Relaxed structures: NaSbO3

In NaSbO3, every Na atom was replaced by K or Ag. Each began in the structure of NaSbO3, and the atoms and the lattice relaxed within its symmetry.

KSbO3 (R-3), relaxed in LDA (CP2K):
{"group": "R-3", "cell": {"a": 5.416, "c": 17.804}, "sites": [["K", "6c", 0, 0, 0.3588], ["O", "18f", 0.0066, 0.6064, 0.4352], ["Sb", "6c", 0, 0, 0.163]]}

AgSbO3 (R-3), unstable to distortion according to a learned potential, relaxed in PBEsol (VASP):
{"group": "R-3", "cell": {"a": 5.37, "c": 16.394}, "sites": [["Ag", "6c", 0, 0, 0.3631], ["O", "18f", 0.0076, 0.6199, 0.431], ["Sb", "6c", 0, 0, 0.1626]]}

AgSbO3 (R-3), unstable to distortion according to a learned potential, relaxed in LDA (CP2K):
{"group": "R-3", "cell": {"a": 5.394, "c": 15.896}, "sites": [["Ag", "6c", 0, 0, 0.3661], ["O", "18f", 0.0095, 0.3882, 0.4286], ["Sb", "6c", 0, 0, 0.1612]]}

AgSbO3 (R-3), held on the lattice of NaSbO3, relaxed in PBEsol (VASP):
{"group": "R-3", "cell": {"a": 5.335, "c": 16.021}, "sites": [["Ag", "6c", 0, 0, 0.3636], ["O", "18f", 0.0077, 0.3883, 0.4294], ["Sb", "6c", 0, 0, 0.1623]]}

AgSbO3 (R-3), held on the lattice of NaSbO3, relaxed in LDA (CP2K):
{"group": "R-3", "cell": {"a": 5.331, "c": 15.564}, "sites": [["Ag", "6c", 0, 0, 0.3666], ["O", "18f", 0.0097, 0.3894, 0.4268], ["Sb", "6c", 0, 0, 0.1608]]}
